Relaxed structures: CuInO2

One point defect at a time was put into CuInO2: Cu vacancy; H interstitial; Li interstitial. The perfect cell has 32 atoms. Its lattice was held, and the atoms relaxed.

A neutral Cu vacancy in CuInO2 (P63/mmc), 32-atom cell, spin-polarized, relaxed in PBEsol (Quantum ESPRESSO):
{"group": "P-6m2", "cell": {"a": 6.598, "c": 11.513}, "sites": [["Cu", "1c", "1/3", "2/3", 0], ["Cu", "3j", 0.3617, 0.1808, 0], ["Cu", "3k", 0.0074, 0.5037, 0.5], ["In", "2i", "2/3", "1/3", 0.2538], ["In", "6n", 0.164, 0.3279, 0.2511], ["O", "2g", 0, 0, 0.3347], ["O", "2h", "1/3", "2/3", 0.1587], ["O", "6n", 0.0019, 0.501, 0.3429], ["O", "6n", 0.3428, 0.1714, 0.1566]]}

A neutral H interstitial in CuInO2 (P63/mmc), 32-atom cell, relaxed in PBEsol (Quantum ESPRESSO):
{"group": "P-6m2", "cell": {"a": 6.598, "c": 11.513}, "sites": [["Cu", "1a", 0, 0, 0], ["Cu", "1f", "2/3", "1/3", 0.5], ["Cu", "3j", 0.5019, 0.0038, 0], ["Cu", "3k", 0.1513, 0.3025, 0.5], ["H", "1b", 0, 0, 0.5], ["In", "2h", "1/3", "2/3", 0.248], ["In", "6n", 0.3334, 0.1667, 0.2488], ["O", "2g", 0, 0, 0.158], ["O", "2i", "2/3", "1/3", 0.3424], ["O", "6n", 0.1673, 0.3347, 0.3408], ["O", "6n", 0.5006, 0.0013, 0.158]]}

A neutral Li interstitial in CuInO2 (P63/mmc), 32-atom cell, relaxed in PBEsol (Quantum ESPRESSO):
{"group": "P3m1", "cell": {"a": 6.598, "c": 11.513}, "sites": [["Cu", "1a", 0, 0, 0.2462], ["Cu", "1c", "2/3", "1/3", 0.7465], ["Cu", "3d", 0.0077, 0.5039, 0.25], ["Cu", "3d", 0.1968, 0.3935, 0.754], ["In", "1b", "1/3", "2/3", 0.0108], ["In", "1b", "1/3", "2/3", 0.5091], ["In", "3d", 0.3343, 0.1672, 0.9984], ["In", "3d", 0.338, 0.169, 0.4908], ["Li", "1a", 0, 0, 0.6691], ["O", "1a", 0, 0, 0.0882], ["O", "1a", 0, 0, 0.4047], ["O", "1c", "2/3", "1/3", 0.5879], ["O", "1c", "2/3", "1/3", 0.9048], ["O", "3d", 0.0114, 0.5057, 0.4082], ["O", "3d", 0.1593, 0.3186, 0.5968], ["O", "3d", 0.171, 0.342, 0.9106], ["O", "3d", 0.503, 0.0059, 0.0927]]}
